Computed properties of HfZrIn6 (I4mm)

HfZrIn6 was derived from HfZrAl6 (I4mm; itself made from ZrAl3 by substitution) by replacing Al by In.

We optimised the atoms and lattice with plane-wave PBEsol in VASP, keeping the symmetry. For comparison we relaxed it with the machine-learned potential PET-OMat-S.

Computing times, on virtual CPUs of a shared server
Method | k-points | One run
PBEsol (VASP) | 8×8×8 | 5.3 min on 1 CPU
PET-OMat-S | n/a | under 1 s on 1 CPU
One run is the wall time to compute the 8-atom cell from scratch, at fixed geometry with those k-points, plus any analysis of its bands, orbitals and charges, which differs between methods.

The density of states is a broadened average over interpolated bands, and can be 20% or more from the value at the Fermi level itself.

Tetragonal, I4mm (No. 107), with a = 4.282 Å, c = 18.859 Å
In 4b (0, 1/2, 0.0006), 4b (0, 1/2, 0.2494), 2a (0, 0, 0.6239), 2a (0, 0, 0.3758)
Zr 2a (0, 0, 0.8809)
Hf 2a (0, 0, 0.1195)

At 0 K, PET-OMat-S finds no imaginary vibration in a supercell of 32 atoms.

Property | PBEsol | PET-OMat-S
Formation energy (eV/atom) | −0.221 | −0.151
Volume per atom (Å³) | 21.61 | 22.93
Bulk modulus (GPa) | n/a | 75
Density of states at E_F (states/eV per atom) | 0.28 | n/a

It has no band gap in PBEsol.